Relaxed structures: Ca2Cu6P5

Biaxial strain was applied to Ca2Cu6P5 in the (001) plane. Positive strain is tensile. Indices refer to the conventional cell of the ordered crystal (I4/mmm). The atoms and the rest of the lattice relaxed, so that the only stress is the imposed one.

Ca2Cu6P5 (I4/mmm), relaxed in PBE (Quantum ESPRESSO) (doubtful):
{"group": "I4/mmm", "cell": {"a": 4.015, "c": 24.638}, "sites": [["Ca", "4e", 0, 0, 0.3509], ["Cu", "4d", 0, 0.5, 0.25], ["Cu", "8g", 0, 0.5, 0.0539], ["P", "2b", 0, 0, 0.5], ["P", "4e", 0, 0, 0.1056], ["P", "4e", 0, 0, 0.1976]]}

Ca2Cu6P5 (I4/mmm), -2% biaxial strain in the (001) plane, relaxed in PBE (Quantum ESPRESSO) (doubtful):
{"group": "I4/mmm", "cell": {"a": 3.933, "c": 25.099}, "sites": [["Ca", "4e", 0, 0, 0.3503], ["Cu", "4d", 0, 0.5, 0.25], ["Cu", "8g", 0, 0.5, 0.054], ["P", "2b", 0, 0, 0.5], ["P", "4e", 0, 0, 0.1067], ["P", "4e", 0, 0, 0.1971]]}

Ca2Cu6P5 (I4/mmm), -1% biaxial strain in the (001) plane, relaxed in PBE (Quantum ESPRESSO) (doubtful):
{"group": "I4/mmm", "cell": {"a": 3.973, "c": 24.864}, "sites": [["Ca", "4e", 0, 0, 0.3506], ["Cu", "4d", 0, 0.5, 0.25], ["Cu", "8g", 0, 0.5, 0.0539], ["P", "2b", 0, 0, 0.5], ["P", "4e", 0, 0, 0.1062], ["P", "4e", 0, 0, 0.1973]]}

Ca2Cu6P5 (I4/mmm), +1% biaxial strain in the (001) plane, relaxed in PBE (Quantum ESPRESSO) (doubtful):
{"group": "I4/mmm", "cell": {"a": 4.053, "c": 24.428}, "sites": [["Ca", "4e", 0, 0, 0.3511], ["Cu", "4d", 0, 0.5, 0.25], ["Cu", "8g", 0, 0.5, 0.0539], ["P", "2b", 0, 0, 0.5], ["P", "4e", 0, 0, 0.1052], ["P", "4e", 0, 0, 0.1978]]}

Ca2Cu6P5 (I4/mmm), +2% biaxial strain in the (001) plane, relaxed in PBE (Quantum ESPRESSO) (doubtful):
{"group": "I4/mmm", "cell": {"a": 4.093, "c": 24.256}, "sites": [["Ca", "4e", 0, 0, 0.3513], ["Cu", "4d", 0, 0.5, 0.25], ["Cu", "8g", 0, 0.5, 0.0538], ["P", "2b", 0, 0, 0.5], ["P", "4e", 0, 0, 0.1047], ["P", "4e", 0, 0, 0.1981]]}

Ca2Cu6P5 (I4/mmm), +2% biaxial strain in the (001) plane, other dimensions held, relaxed in PBE (Quantum ESPRESSO) (doubtful):
{"group": "I4/mmm", "cell": {"a": 4.093, "c": 24.632}, "sites": [["Ca", "4e", 0, 0, 0.3514], ["Cu", "4d", 0, 0.5, 0.25], ["Cu", "8g", 0, 0.5, 0.0537], ["P", "2b", 0, 0, 0.5], ["P", "4e", 0, 0, 0.105], ["P", "4e", 0, 0, 0.1979]]}
